Tetragonal LuPrSn6 from first principles

This crystal was modelled from LuCeSn6 (P4/mmm; itself made from CeLaPd6 by substitution) by replacing Ce by Pr.

How was it computed?
The geometry is from PBE (VASP, 500 eV cutoff) under symmetry constraints. Values from the machine-learned potential SevenNet-0 and r2SCAN (VASP) follow a separate relaxation.

Computing times, on virtual CPUs of a shared server
Method | k-points | One run
PBE (VASP) | 8×8×4 | 5.2 min on 8 CPUs
r2SCAN (VASP) | 8×8×4 | 6.4 min on 16 CPUs
SevenNet-0 | n/a | under 1 s on 1 CPU
One run is the wall time to compute the 8-atom cell from scratch, at fixed geometry with those k-points, plus any analysis of its bands, orbitals and charges, which differs between methods.

PBE: The 4f electrons are frozen in the core as in Lu3+, so there are no 4f levels or moments; without U the 4f levels lie too near the Fermi level. r2SCAN: The 4f electrons are frozen in the core as in Lu3+, so there are no 4f levels or moments; without U the 4f levels lie too near the Fermi level. The spins were started parallel, and another order may lie lower.

Where are the atoms?
The crystal is tetragonal (P4/mmm). Its primitive cell in JSON:
{"lattice_angstrom": [[4.7428, 0.0, 0.0], [0.0, 4.7428, 0.0], [0.0, 0.0, 9.3584]], "species": ["Sn", "Sn", "Sn", "Sn", "Sn", "Sn", "Pr", "Lu"], "fractional": [[0.5, 0.5, 0.0], [0.5, 0.5, 0.5], [0.5, 0.0, 0.2558], [0.5, 0.0, 0.7442], [0.0, 0.5, 0.2558], [0.0, 0.5, 0.7442], [0.0, 0.0, 0.0], [0.0, 0.0, 0.5]]}

What does the calculation predict?
Formation energy (eV/atom): PBE gives −0.467, SevenNet-0 gives −0.444
Spin moment per atom (μB): PBE gives 0.30, r2SCAN gives 0.32
Volume per atom (Å³): PBE gives 26.31, SevenNet-0 gives 26.69, r2SCAN gives 25.95
Bulk modulus (GPa): SevenNet-0 gives 55

It has no band gap in PBE, and the states at the Fermi level are mainly Pr f and Sn p.

What is known of its stability?
At 0 K, SevenNet-0 finds a vibration that is very soft or unstable.